Relaxed structures: GaAl3N4

In GaAl3N4, every N atom was replaced by P, As or Sb. Each began in the structure of GaAl3N4, and the atoms and the lattice relaxed within its symmetry.

GaAl3N4 (P-43m), relaxed in LDA (GPAW):
{"group": "P-43m", "cell": {"a": 4.393}, "sites": [["Al", "3c", 0, 0.5, 0.5], ["Ga", "1a", 0, 0, 0], ["N", "4e", 0.2571, 0.2571, 0.2571]]}
